Relaxed structures: Mg4Cd4Zn8AsTe15

A second As atom was put on Te sites at different distances from the first, in As-doped MgCdZn2Te4. All runs used one cell of 32 atoms, in which the atoms and the lattice relaxed.

Mg4Cd4Zn8AsTe15 (Cm), relaxed in r2SCAN:
{"group": "Cm", "cell": {"a": 27.06, "b": 8.819, "c": 8.776, "beta": 108.89}, "sites": [["As", "2a", 0.1815, 0.5, 0.4254], ["Cd", "2a", 0.0005, 0.5, 0.0004], ["Cd", "2a", 0.0015, 0, 0.5011], ["Cd", "2a", 0.2452, 0.5, 0.7217], ["Cd", "2a", 0.2494, 0, 0.2536], ["Mg", "2a", 0.0002, 0.5, 0.4999], ["Mg", "2a", 0.0011, 0, 0.0018], ["Mg", "2a", 0.2475, 0.5, 0.2658], ["Mg", "2a", 0.2498, 0, 0.7469], ["Te", "2a", 0.1813, 0, 0.4351], ["Te", "2a", 0.1831, 0, 0.9303], ["Te", "2a", 0.1843, 0.5, 0.9376], ["Te", "2a", 0.4321, 0, 0.1848], ["Te", "2a", 0.4328, 0, 0.6801], ["Te", "2a", 0.4331, 0.5, 0.1805], ["Te", "2a", 0.4335, 0.5, 0.6867], ["Te", "4b", 0.0678, 0.2479, 0.0703], ["Te", "4b", 0.0679, 0.2545, 0.5659], ["Te", "4b", 0.3156, 0.2506, 0.8154], ["Te", "4b", 0.3161, 0.2546, 0.3174], ["Zn", "4b", 0.1253, 0.2518, 0.8756], ["Zn", "4b", 0.13, 0.2698, 0.3798], ["Zn", "4b", 0.3741, 0.2515, 0.1241], ["Zn", "4b", 0.3747, 0.2503, 0.6257]]}

Mg4Cd4Zn8AsTe15 (Cm), relaxed in PBEsol:
{"group": "Cm", "cell": {"a": 26.89, "b": 8.745, "c": 8.7, "beta": 108.85}, "sites": [["As", "2a", 0.1811, 0.5, 0.4269], ["Cd", "2a", 0.0005, 0.5, 0.0003], ["Cd", "2a", 0.0013, 0, 0.501], ["Cd", "2a", 0.2454, 0.5, 0.722], ["Cd", "2a", 0.2494, 0, 0.2535], ["Mg", "2a", 0.0003, 0.5, 0.5], ["Mg", "2a", 0.0011, 0, 0.0013], ["Mg", "2a", 0.2473, 0.5, 0.2663], ["Mg", "2a", 0.2498, 0, 0.7466], ["Te", "2a", 0.1809, 0, 0.4335], ["Te", "2a", 0.183, 0, 0.9312], ["Te", "2a", 0.1844, 0.5, 0.9362], ["Te", "2a", 0.432, 0, 0.1835], ["Te", "2a", 0.4326, 0, 0.6809], ["Te", "2a", 0.4329, 0.5, 0.1813], ["Te", "2a", 0.4332, 0.5, 0.685], ["Te", "4b", 0.068, 0.249, 0.0708], ["Te", "4b", 0.0681, 0.253, 0.5662], ["Te", "4b", 0.3158, 0.2519, 0.8156], ["Te", "4b", 0.3162, 0.2536, 0.3172], ["Zn", "4b", 0.1254, 0.2521, 0.8759], ["Zn", "4b", 0.1298, 0.2687, 0.38], ["Zn", "4b", 0.3742, 0.2513, 0.1241], ["Zn", "4b", 0.3747, 0.2501, 0.6254]]}

Mg2Cd2Zn4AsTe7 (P1), close pair, spin-polarized, relaxed in r2SCAN:
32
Lattice="-6.1955 -6.1802 0.0319 -6.2002 6.185 -0.013 0.0216 -6.1364 -12.7064" pbc="T T T"
Mg -6.165 -6.117 -12.69
Te -1.511 -4.662 -11.061
Te -4.622 -7.7 -11.02
Te -7.741 -4.581 -10.996
Te -4.676 -1.493 -11.036
Zn -6.167 -9.266 -9.533
Zn -3.077 -6.16 -9.518
Zn -9.298 -6.143 -9.511
Zn -6.18 -3.042 -9.495
Te -7.754 -7.737 -8.045
Te -10.846 -4.602 -7.999
Te -4.593 -4.579 -8.023
Te -7.73 -1.488 -7.988
Cd -6.163 -6.172 -6.322
Mg -2.97 -3.147 -6.267
Mg -9.295 -3.046 -6.309
Cd -6.3 0.192 -6.17
Te -7.775 -4.626 -4.615
Te -10.839 -1.542 -4.579
Te -4.614 -1.544 -4.641
As -7.789 1.64 -4.569
Zn -9.189 0.148 -3.275
Zn -6.182 -3.085 -3.157
Zn -6.395 3.108 -3.185
Zn -2.988 -0.116 -3.069
As -1.519 -1.556 -1.789
Te -4.692 1.519 -1.768
Te -4.652 -4.661 -1.679
Te -7.741 -1.498 -1.707
Cd -2.953 -2.957 -0.126
Mg -0.083 -0.134 -0.122
Cd -3.115 3.074 -0.048

Mg2Cd2Zn4AsTe7 (P1), close pair, spin-polarized, relaxed in PBEsol:
32
Lattice="-6.135 -6.1211 0.0265 -6.1359 6.122 -0.0103 0.0168 -6.0839 -12.6753" pbc="T T T"
Te -4.575 -7.638 -10.99
Te -1.503 -4.611 -11.021
Te -7.674 -4.539 -10.971
Te -4.625 -1.487 -11.004
Zn -6.11 -9.176 -9.506
Zn -9.207 -6.089 -9.49
Zn -3.053 -6.102 -9.497
Zn -6.12 -3.023 -9.481
Te -7.678 -7.66 -8.027
Te -10.746 -4.573 -7.985
Te -4.556 -4.543 -8.007
Te -7.647 -1.478 -7.984
Cd -6.105 -6.117 -6.311
Mg -9.207 -3.015 -6.299
Mg -2.931 -3.136 -6.244
Cd -6.245 0.175 -6.171
Te -7.694 -4.588 -4.602
Te -10.742 -1.526 -4.557
Te -4.573 -1.525 -4.634
As -7.689 1.596 -4.55
Zn -9.101 0.136 -3.258
Zn -6.111 -3.059 -3.154
Zn -6.33 3.071 -3.176
Zn -2.964 -0.114 -3.07
As -1.511 -1.547 -1.79
Te -4.635 1.514 -1.774
Te -4.597 -4.612 -1.673
Te -7.669 -1.498 -1.71
Cd -2.925 -2.924 -0.121
Mg -0.098 -0.134 -0.121
Mg -6.121 0.02 0.009
Cd -3.084 3.041 -0.041

Mg2Cd2Zn4AsTe7 (Cm), middle pair, relaxed in r2SCAN:
{"group": "Cm", "cell": {"a": 8.647, "b": 8.733, "c": 12.912, "beta": 90.07}, "sites": [["As", "2a", 0.2565, 0, 0.3626], ["Cd", "2a", 0.0006, 0.5, 0.0035], ["Cd", "2a", 0.0205, 0, 0.4901], ["Mg", "2a", 0.4845, 0, 0.4959], ["Mg", "2a", 0.4996, 0.5, 0.0016], ["Te", "2a", 0.2459, 0.5, 0.3651], ["Te", "2a", 0.2474, 0, 0.8653], ["Te", "2a", 0.2522, 0.5, 0.8658], ["Te", "4b", 0.4988, 0.2492, 0.6302], ["Te", "4b", 0.4993, 0.2538, 0.1373], ["Zn", "4b", 0.2488, 0.2512, 0.7481], ["Zn", "4b", 0.2496, 0.2321, 0.2593]]}

Mg2Cd2Zn4AsTe7 (Cm), middle pair, relaxed in PBEsol:
{"group": "Cm", "cell": {"a": 8.564, "b": 8.66, "c": 12.845, "beta": 90.04}, "sites": [["As", "2a", 0.2543, 0, 0.3618], ["Cd", "2a", 0.0004, 0.5, 0.0033], ["Cd", "2a", 0.0202, 0, 0.4909], ["Mg", "2a", 0.0001, 0, 0.002], ["Mg", "2a", 0.4833, 0, 0.4956], ["Te", "2a", 0.2473, 0.5, 0.365], ["Te", "2a", 0.2487, 0, 0.8647], ["Te", "2a", 0.2515, 0.5, 0.8656], ["Te", "4b", 0.4992, 0.2524, 0.1377], ["Te", "4b", 0.4993, 0.2501, 0.6304], ["Zn", "4b", 0.2493, 0.2336, 0.2592], ["Zn", "4b", 0.2493, 0.2514, 0.7482]]}

Mg2Cd2Zn4AsTe7 (Cm), far pair, relaxed in r2SCAN:
{"group": "Cm", "cell": {"a": 27.206, "b": 8.722, "c": 8.664, "beta": 108.53}, "sites": [["As", "2a", 0.1818, 0.5, 0.4255], ["As", "2a", 0.431, 0, 0.6751], ["Cd", "2a", 0.001, 0, 0.5044], ["Cd", "2a", 0.2463, 0.5, 0.7221], ["Cd", "2a", 0.2499, 0, 0.2538], ["Cd", "2a", 0.4959, 0, 0.9714], ["Mg", "2a", 0.0008, 0, 0.9991], ["Mg", "2a", 0.2485, 0.5, 0.2671], ["Mg", "2a", 0.2498, 0, 0.7466], ["Mg", "2a", 0.4976, 0, 0.5158], ["Te", "2a", 0.1806, 0, 0.4337], ["Te", "2a", 0.183, 0, 0.9304], ["Te", "2a", 0.1847, 0.5, 0.9383], ["Te", "2a", 0.432, 0.5, 0.6857], ["Te", "2a", 0.4333, 0.5, 0.1809], ["Te", "2a", 0.4334, 0, 0.1861], ["Te", "4b", 0.0667, 0.2514, 0.069], ["Te", "4b", 0.0673, 0.2564, 0.5667], ["Te", "4b", 0.3167, 0.2494, 0.8144], ["Te", "4b", 0.3172, 0.2537, 0.3212], ["Zn", "4b", 0.125, 0.2519, 0.8766], ["Zn", "4b", 0.1286, 0.271, 0.3787], ["Zn", "4b", 0.3746, 0.2496, 0.125], ["Zn", "4b", 0.3791, 0.231, 0.6305]]}

Mg2Cd2Zn4AsTe7 (Cm), far pair, relaxed in PBEsol:
{"group": "Cm", "cell": {"a": 27.063, "b": 8.649, "c": 8.581, "beta": 108.48}, "sites": [["As", "2a", 0.1814, 0.5, 0.4273], ["As", "2a", 0.4307, 0, 0.6771], ["Cd", "2a", 0.001, 0, 0.5044], ["Cd", "2a", 0.2465, 0.5, 0.7229], ["Cd", "2a", 0.25, 0, 0.2536], ["Cd", "2a", 0.4963, 0, 0.9723], ["Mg", "2a", 0.0008, 0, 0.9981], ["Mg", "2a", 0.2483, 0.5, 0.268], ["Mg", "2a", 0.25, 0, 0.7462], ["Mg", "2a", 0.4975, 0, 0.5172], ["Te", "2a", 0.1803, 0, 0.4319], ["Te", "2a", 0.1828, 0, 0.9309], ["Te", "2a", 0.1847, 0.5, 0.937], ["Te", "2a", 0.4315, 0.5, 0.6835], ["Te", "2a", 0.4331, 0.5, 0.1815], ["Te", "2a", 0.4336, 0, 0.1851], ["Te", "4b", 0.0669, 0.2524, 0.0693], ["Te", "4b", 0.0674, 0.2552, 0.5664], ["Te", "4b", 0.3169, 0.2509, 0.8144], ["Te", "4b", 0.3173, 0.2529, 0.3212], ["Zn", "4b", 0.1251, 0.252, 0.8764], ["Zn", "4b", 0.1285, 0.2698, 0.3787], ["Zn", "4b", 0.3747, 0.2492, 0.125], ["Zn", "4b", 0.3789, 0.2319, 0.6301]]}
